Relaxed structures: Sn3Ge2SiN8

Hydrostatic pressure was applied to Sn3Ge2SiN8. The atoms and the lattice relaxed at each pressure.

Sn3Ge2SiN8 (R3m), relaxed in LDA (VASP):
{"group": "R3m", "cell": {"a": 6.025, "c": 14.739}, "sites": [["Ge", "3a", 0, 0, 0.1259], ["Ge", "3a", 0, 0, 0.4977], ["N", "3a", 0, 0, 0.3722], ["N", "3a", 0, 0, 0.8731], ["N", "9b", 0.0156, 0.5078, 0.8713], ["N", "9b", 0.1674, 0.3348, 0.7128], ["Si", "3a", 0, 0, 0.7525], ["Sn", "9b", 0.0011, 0.5005, 0.6253]]}

Sn3Ge2SiN8 (R3m), relaxed in optPBE-vdW (VASP):
{"group": "R3m", "cell": {"a": 6.14, "c": 15.001}, "sites": [["Ge", "3a", 0, 0, 0.1261], ["Ge", "3a", 0, 0, 0.4976], ["N", "3a", 0, 0, 0.3721], ["N", "3a", 0, 0, 0.8727], ["N", "9b", 0.0163, 0.5082, 0.8718], ["N", "9b", 0.1667, 0.3334, 0.7125], ["Si", "3a", 0, 0, 0.7526], ["Sn", "9b", 0.0012, 0.5006, 0.6254]]}

Sn3Ge2SiN8 (R3m), at 1.5 GPa, relaxed in r2SCAN (our DFT code):
{"group": "R3m", "cell": {"a": 6.043, "c": 14.774}, "sites": [["Ge", "3a", 0, 0, 0.126], ["Ge", "3a", 0, 0, 0.4976], ["N", "3a", 0, 0, 0.3722], ["N", "3a", 0, 0, 0.8731], ["N", "9b", 0.0156, 0.5078, 0.8715], ["N", "9b", 0.1672, 0.3344, 0.7126], ["Si", "3a", 0, 0, 0.7526], ["Sn", "9b", 0.0011, 0.5006, 0.6254]]}

Sn3Ge2SiN8 (R3m), at 1.5 GPa, relaxed in PBEsol (our DFT code):
{"group": "R3m", "cell": {"a": 6.048, "c": 14.792}, "sites": [["Ge", "3a", 0, 0, 0.1259], ["Ge", "3a", 0, 0, 0.4978], ["N", "3a", 0, 0, 0.3721], ["N", "3a", 0, 0, 0.873], ["N", "9b", 0.0158, 0.5079, 0.8714], ["N", "9b", 0.1672, 0.3345, 0.7128], ["Si", "3a", 0, 0, 0.7524], ["Sn", "9b", 0.0012, 0.5006, 0.6254]]}

Sn3Ge2SiN8 (R3m), at 1.5 GPa, relaxed in optPBE-vdW (VASP):
{"group": "R3m", "cell": {"a": 6.124, "c": 14.963}, "sites": [["Ge", "3a", 0, 0, 0.1261], ["Ge", "3a", 0, 0, 0.4977], ["N", "3a", 0, 0, 0.3721], ["N", "3a", 0, 0, 0.8727], ["N", "9b", 0, 0.5, 0.3792], ["N", "9b", 0.0161, 0.5081, 0.8717], ["Si", "3a", 0, 0, 0.7525], ["Sn", "9b", 0.0012, 0.5006, 0.6254]]}

Sn3Ge2SiN8 (R3m), at 1.5 GPa, relaxed in HSE06 (our DFT code):
{"group": "R3m", "cell": {"a": 6.022, "c": 14.728}, "sites": [["Ge", "3a", 0, 0, 0.126], ["Ge", "3a", 0, 0, 0.4976], ["N", "3a", 0, 0, 0.372], ["N", "3a", 0, 0, 0.8733], ["N", "9b", 0.0157, 0.5079, 0.8715], ["N", "9b", 0.1676, 0.3353, 0.7127], ["Si", "3a", 0, 0, 0.7526], ["Sn", "9b", 0.001, 0.5005, 0.6253]]}

Sn3Ge2SiN8 (R3m), at 3 GPa, relaxed in r2SCAN (our DFT code):
{"group": "R3m", "cell": {"a": 6.03, "c": 14.743}, "sites": [["Ge", "3a", 0, 0, 0.126], ["Ge", "3a", 0, 0, 0.4976], ["N", "3a", 0, 0, 0.3722], ["N", "3a", 0, 0, 0.873], ["N", "9b", 0.0155, 0.5077, 0.8715], ["N", "9b", 0.1672, 0.3343, 0.7127], ["Si", "3a", 0, 0, 0.7526], ["Sn", "9b", 0.0011, 0.5006, 0.6254]]}

Sn3Ge2SiN8 (R3m), at 3 GPa, relaxed in PBEsol (our DFT code):
{"group": "R3m", "cell": {"a": 6.034, "c": 14.76}, "sites": [["Ge", "3a", 0, 0, 0.1258], ["Ge", "3a", 0, 0, 0.4978], ["N", "3a", 0, 0, 0.3722], ["N", "3a", 0, 0, 0.873], ["N", "9b", 0.0157, 0.5078, 0.8714], ["N", "9b", 0.1672, 0.3344, 0.7129], ["Si", "3a", 0, 0, 0.7524], ["Sn", "9b", 0.0012, 0.5006, 0.6254]]}

Sn3Ge2SiN8 (R3m), at 3 GPa, relaxed in optPBE-vdW (VASP):
{"group": "R3m", "cell": {"a": 6.108, "c": 14.928}, "sites": [["Ge", "3a", 0, 0, 0.126], ["Ge", "3a", 0, 0, 0.4977], ["N", "3a", 0, 0, 0.3722], ["N", "3a", 0, 0, 0.8727], ["N", "9b", 0.0001, 0.5001, 0.3793], ["N", "9b", 0.0159, 0.508, 0.8716], ["Si", "3a", 0, 0, 0.7525], ["Sn", "9b", 0.0012, 0.5006, 0.6254]]}

Sn3Ge2SiN8 (R3m), at 3 GPa, relaxed in HSE06 (our DFT code):
{"group": "R3m", "cell": {"a": 6.009, "c": 14.699}, "sites": [["Ge", "3a", 0, 0, 0.1259], ["Ge", "3a", 0, 0, 0.4977], ["N", "3a", 0, 0, 0.372], ["N", "3a", 0, 0, 0.8733], ["N", "9b", 0.0156, 0.5078, 0.8714], ["N", "9b", 0.1676, 0.3352, 0.7127], ["Si", "3a", 0, 0, 0.7526], ["Sn", "9b", 0.001, 0.5005, 0.6253]]}

Sn3Ge2SiN8 (R3m), at 6 GPa, relaxed in r2SCAN (our DFT code):
{"group": "R3m", "cell": {"a": 6.004, "c": 14.686}, "sites": [["Ge", "3a", 0, 0, 0.1259], ["Ge", "3a", 0, 0, 0.4977], ["N", "3a", 0, 0, 0.3723], ["N", "3a", 0, 0, 0.873], ["N", "9b", 0.0152, 0.5076, 0.8714], ["N", "9b", 0.1671, 0.3342, 0.7128], ["Si", "3a", 0, 0, 0.7525], ["Sn", "9b", 0.0011, 0.5006, 0.6254]]}

Sn3Ge2SiN8 (R3m), at 6 GPa, relaxed in PBEsol (our DFT code):
{"group": "R3m", "cell": {"a": 6.008, "c": 14.7}, "sites": [["Ge", "3a", 0, 0, 0.1258], ["Ge", "3a", 0, 0, 0.4979], ["N", "3a", 0, 0, 0.3723], ["N", "3a", 0, 0, 0.8729], ["N", "9b", 0.0154, 0.5077, 0.8713], ["N", "9b", 0.1671, 0.3343, 0.713], ["Si", "3a", 0, 0, 0.7524], ["Sn", "9b", 0.0012, 0.5006, 0.6253]]}

Sn3Ge2SiN8 (R3m), at 6 GPa, relaxed in LDA (VASP):
{"group": "R3m", "cell": {"a": 5.973, "c": 14.621}, "sites": [["Ge", "3a", 0, 0, 0.1258], ["Ge", "3a", 0, 0, 0.4978], ["N", "3a", 0, 0, 0.3724], ["N", "3a", 0, 0, 0.873], ["N", "9b", 0.0151, 0.5075, 0.8711], ["N", "9b", 0.1673, 0.3345, 0.7131], ["Si", "3a", 0, 0, 0.7524], ["Sn", "9b", 0.0011, 0.5006, 0.6253]]}

Sn3Ge2SiN8 (R3m), at 6 GPa, relaxed in optPBE-vdW (VASP):
{"group": "R3m", "cell": {"a": 6.078, "c": 14.86}, "sites": [["Ge", "3a", 0, 0, 0.126], ["Ge", "3a", 0, 0, 0.4978], ["N", "3a", 0, 0, 0.3723], ["N", "3a", 0, 0, 0.8726], ["N", "9b", 0.0002, 0.5001, 0.3794], ["N", "9b", 0.0156, 0.5078, 0.8715], ["Si", "3a", 0, 0, 0.7524], ["Sn", "9b", 0.0012, 0.5006, 0.6254]]}

Sn3Ge2SiN8 (R3m), at 6 GPa, relaxed in HSE06 (our DFT code):
{"group": "R3m", "cell": {"a": 5.985, "c": 14.643}, "sites": [["Ge", "3a", 0, 0, 0.1259], ["Ge", "3a", 0, 0, 0.4977], ["N", "3a", 0, 0, 0.3721], ["N", "3a", 0, 0, 0.8732], ["N", "9b", 0.0153, 0.5077, 0.8713], ["N", "9b", 0.1675, 0.335, 0.7128], ["Si", "3a", 0, 0, 0.7525], ["Sn", "9b", 0.001, 0.5005, 0.6253]]}
